Relaxed structures: CsB3H8

One point defect at a time was put into CsB3H8: B vacancy (5-fold site); B vacancy (3-fold site); H interstitial. The perfect cell has 72 atoms. Its lattice was held, and the atoms relaxed.

CsB3H8 (Cmcm), relaxed in PBEsol:
{"group": "Cmcm", "cell": {"a": 7.216, "b": 8.47, "c": 8.736}, "sites": [["B", "4c", 0, 0.4025, 0.25], ["B", "8f", 0, 0.2226, 0.1479], ["Cs", "4c", 0, 0.1752, 0.75], ["H", "8f", 0, 0.3594, 0.0876], ["H", "8g", 0.1404, 0.4818, 0.25], ["H", "16h", 0.1428, 0.1645, 0.099]]}

A neutral H interstitial in CsB3H8 (Cmcm), 72-atom cell, spin-polarized, relaxed in PBEsol:
73
Lattice="0 -8.4701 0 8.7359 0 0 0 -4.235 10.8243" pbc="T T T"
Cs 2.266 -7.05 0.028
B 7.527 -6.634 0.045
H 5.287 -5.343 0.031
B 2.272 -3.472 0.009
H 8.118 -5.507 0.094
B 6.727 -5.06 0.071
H 3.687 -3.096 0.053
B 3.152 -1.941 0.051
H 5.266 -7.034 0.993
H 2.246 -4.146 1.02
H 0.908 -1.472 1.006
H 7.901 -7.179 1.069
H 6.742 -4.419 1.104
H 3.546 -1.456 1.098
H 5.765 -8.688 2.588
H 2.049 -8.403 2.61
H 3.461 -5.759 2.595
H 0.818 -5.675 2.592
H 5.32 -3.1 2.583
H 8.054 -2.043 2.586
B 6.099 -9.248 3.623
H 7.377 -8.921 3.623
B 2.073 -7.733 3.623
H 3.502 -7.415 3.623
H 0.669 -7.323 3.623
B 1.231 -6.179 3.623
B 3.013 -6.238 3.623
Cs 6.461 -5.987 3.623
H 7.023 -3.285 3.623
Cs 2.129 -2.848 3.623
B 5.658 -2.548 3.623
B 7.41 -2.038 3.623
H 4.783 -1.571 3.623
H 2.049 -8.403 4.637
H 5.765 -8.688 4.658
H 3.461 -5.759 4.651
H 0.818 -5.675 4.654
H 5.32 -3.1 4.664
H 8.054 -2.043 4.66
H 3.546 -9.926 6.148
H 6.742 -4.419 6.142
H 0.908 -9.942 6.24
H 7.901 -7.179 6.177
H 2.246 -4.146 6.226
H 5.266 -7.034 6.254
B 3.152 -10.411 7.195
Cs 2.266 -7.05 7.218
B 7.527 -6.634 7.202
H 8.118 -5.507 7.152
H 5.287 -5.343 7.216
B 6.727 -5.06 7.176
B 2.272 -3.472 7.237
H 3.687 -3.096 7.194
B 1.369 -10.425 7.259
Cs 6.616 -9.924 7.271
B 5.748 -6.529 7.252
H 0.851 -3.118 7.282
H 3.601 -9.907 8.21
H 7.954 -7.118 8.236
H 6.794 -4.366 8.172
H 0.969 -9.93 8.299
H 5.318 -6.96 8.307
H 2.31 -4.141 8.252
H 7.954 -11.353 9.835
H 5.318 -11.195 9.763
H 2.31 -8.376 9.819
H 0.969 -5.695 9.772
H 6.794 -8.601 9.898
H 3.601 -5.672 9.86
B 5.748 -10.764 10.819
H 0.851 -7.353 10.789
B 1.369 -6.19 10.811
Cs 6.616 -5.689 10.799
